Relaxed structures: YSc4N5

In YSc4N5, a fraction x of the Sc atoms was replaced by Al. Every composition used one cell of 10 atoms with 4 of these sites, and the atoms and the lattice relaxed.

YSc3AlN5 (Cm), relaxed in PBEsol (VASP):
{"group": "Cm", "cell": {"a": 9.96, "b": 4.533, "c": 7.037, "beta": 134.2}, "sites": [["Al", "2a", 0.1857, 0, 0.5837], ["N", "2a", 0.0064, 0.5, 0.0092], ["N", "2a", 0.1104, 0, 0.7896], ["N", "2a", 0.1897, 0.5, 0.5879], ["N", "2a", 0.3043, 0, 0.4238], ["N", "2a", 0.4067, 0.5, 0.2182], ["Sc", "2a", 0.0987, 0.5, 0.7932], ["Sc", "2a", 0.2982, 0.5, 0.3991], ["Sc", "2a", 0.4028, 0, 0.2033], ["Y", "2a", 0.497, 0.5, 0.992]]}

YSc2Al2N5 (C2/m), unstable to distortion according to a learned potential, relaxed in PBEsol (VASP):
{"group": "C2/m", "cell": {"a": 9.656, "b": 4.517, "c": 6.826, "beta": 133.08}, "sites": [["Al", "4i", 0.1948, 0, 0.5919], ["N", "2b", 0, 0.5, 0], ["N", "4i", 0.1022, 0, 0.7772], ["N", "4i", 0.1966, 0.5, 0.5768], ["Sc", "4i", 0.0974, 0.5, 0.792], ["Y", "2a", 0, 0, 0]]}

YScAl3N5 (Cm), unstable to distortion according to a learned potential, relaxed in PBEsol (VASP):
{"group": "Cm", "cell": {"a": 9.48, "b": 4.441, "c": 6.685, "beta": 132.41}, "sites": [["Al", "2a", 0.1818, 0, 0.5753], ["Al", "2a", 0.2818, 0.5, 0.3764], ["Al", "2a", 0.4029, 0, 0.2072], ["N", "2a", 0.014, 0.5, 0.0256], ["N", "2a", 0.1352, 0, 0.8193], ["N", "2a", 0.1853, 0.5, 0.5629], ["N", "2a", 0.3055, 0, 0.4174], ["N", "2a", 0.4066, 0.5, 0.2385], ["Sc", "2a", 0.095, 0.5, 0.7877], ["Y", "2a", 0.4918, 0.5, 0.9897]]}

YAl4N5 (I4/m), unstable to distortion according to a learned potential, relaxed in PBEsol (VASP):
{"group": "I4/m", "cell": {"a": 6.629, "c": 4.424}, "sites": [["Al", "8h", 0.1003, 0.6981, 0.5], ["N", "2b", 0, 0, 0.5], ["N", "8h", 0.1131, 0.679, 0], ["Y", "2a", 0, 0, 0]]}
